Relaxed structures: Zr2Sn

Films of Zr2Sn were cut with (001), (100), (110) or (101) faces. Each has the bulk's composition, and bare surfaces. Indices refer to the conventional cell of the ordered crystal (I4/mmm). On the tetragonal axes of the simpler crystal in which Zr and Sn aren't told apart, (001) is of the type {001}, (100) is of the type {100}, (110) is of the type {110} and (101) is of the type {301}. The in-plane lattice was held at the bulk's, and all atoms relaxed.

The (001) surface of Zr2Sn (I4/mmm), 14.3 Å film, relaxed in r2SCAN (VASP):
9
Lattice="3.7277 0 0 0 3.7277 0 0 0 25.5828" pbc="T T F"
Zr 0 0 6.494
Sn 1.864 1.864 7.963
Zr 0 0 9.482
Zr 1.864 1.864 11.22
Sn 0 0 12.791
Zr 1.864 1.864 14.363
Zr 0 0 16.101
Sn 1.864 1.864 17.62
Zr 0 0 19.088

The (001) surface of Zr2Sn (I4/mmm), 14.3 Å film, relaxed in PBEsol (VASP):
9
Lattice="3.7078 0 0 0 3.7078 0 0 0 25.5828" pbc="T T F"
Zr 0 0 6.635
Sn 1.854 1.854 8.076
Zr 0 0 9.568
Zr 1.854 1.854 11.276
Sn 0 0 12.791
Zr 1.854 1.854 14.307
Zr 0 0 16.015
Sn 1.854 1.854 17.506
Zr 0 0 18.947

The (100) surface of Zr2Sn (I4/mmm), 9.3 Å film, relaxed in r2SCAN (VASP):
15
Lattice="3.7277 0 0 0 9.7184 0 0 0 20.4149" pbc="T T F"
Sn 1.864 4.859 6.324
Zr 1.864 1.665 6.541
Zr 1.864 8.054 6.541
Sn 0 0 8.255
Zr 0 3.254 8.354
Zr 0 6.465 8.354
Zr 1.864 1.537 10.207
Sn 1.864 4.859 10.207
Zr 1.864 8.181 10.207
Zr 0 3.254 12.061
Zr 0 6.465 12.061
Sn 0 0 12.16
Zr 1.864 1.665 13.874
Zr 1.864 8.054 13.874
Sn 1.864 4.859 14.09

The (100) surface of Zr2Sn (I4/mmm), 9.3 Å film, relaxed in PBEsol (VASP):
15
Lattice="3.7078 0 0 0 9.5033 0 0 0 20.4149" pbc="T T F"
Sn 1.854 4.752 6.32
Zr 1.854 1.611 6.582
Zr 1.854 7.893 6.582
Sn 0 0 8.299
Zr 0 3.194 8.349
Zr 0 6.309 8.349
Zr 1.854 1.523 10.207
Sn 1.854 4.752 10.207
Zr 1.854 7.98 10.207
Sn 0 0 12.116
Zr 0 3.194 12.066
Zr 0 6.309 12.066
Zr 1.854 1.611 13.833
Zr 1.854 7.893 13.833
Sn 1.854 4.752 14.095

The (110) surface of Zr2Sn (I4/mmm), 13.1 Å film, relaxed in r2SCAN (VASP):
15
Lattice="5.2718 0 0 -2.6359 4.8592 0 0 0 23.4863" pbc="T T F"
Sn 2.636 0 6.146
Zr 0 1.579 6.594
Zr 2.636 3.28 6.594
Sn 0 0 9.145
Zr 2.636 1.56 9.08
Zr 0 3.299 9.08
Sn 2.636 0 11.743
Zr 0 1.586 11.743
Zr 2.636 3.273 11.743
Sn 0 0 14.341
Zr 2.636 1.56 14.406
Zr 0 3.299 14.406
Zr 0 1.579 16.893
Zr 2.636 3.28 16.893
Sn 2.636 0 17.34

The (110) surface of Zr2Sn (I4/mmm), 13.1 Å film, relaxed in PBEsol (VASP):
15
Lattice="5.2436 0 0 -2.6218 4.7517 0 0 0 23.4863" pbc="T T F"
Sn 2.622 0 6.213
Zr 0 1.545 6.624
Zr 2.622 3.207 6.624
Zr 2.622 1.525 9.094
Zr 0 3.227 9.094
Sn 0 0 9.163
Sn 2.622 0 11.743
Zr 0 1.548 11.743
Zr 2.622 3.203 11.743
Sn 0 0 14.324
Zr 2.622 1.525 14.392
Zr 0 3.227 14.392
Zr 0 1.545 16.863
Zr 2.622 3.207 16.863
Sn 2.622 0 17.273

The (101) surface of Zr2Sn (I4/mmm), 13.8 Å film, relaxed in r2SCAN (VASP):
12
Lattice="3.7277 0 0 -1.8639 5.2043 0 0 0 25.6979" pbc="T T F"
Zr 1.864 0.374 6.864
Sn 1.864 3.436 7.438
Zr 0 1.602 8.875
Zr 0 4.545 9.895
Sn 1.864 2.444 11.146
Zr 0 0.28 12.266
Zr 0 3.257 13.432
Sn 1.864 1.093 14.552
Zr 1.864 4.196 15.803
Zr 0 1.935 16.822
Sn 1.864 0.101 18.26
Zr 1.864 3.163 18.834

The (101) surface of Zr2Sn (I4/mmm), 13.8 Å film, relaxed in PBEsol (VASP):
12
Lattice="3.7078 0 0 -1.8539 5.1005 0 0 0 25.6979" pbc="T T F"
Zr 1.854 0.479 6.895
Sn 1.854 3.457 7.492
Zr 0 1.622 8.905
Zr 0 4.499 9.912
Sn 1.854 2.412 11.155
Zr 0 0.283 12.277
Zr 0 3.183 13.421
Sn 1.854 1.054 14.542
Zr 1.854 4.068 15.786
Zr 0 1.844 16.793
Sn 1.854 0.009 18.206
Zr 1.854 2.987 18.803
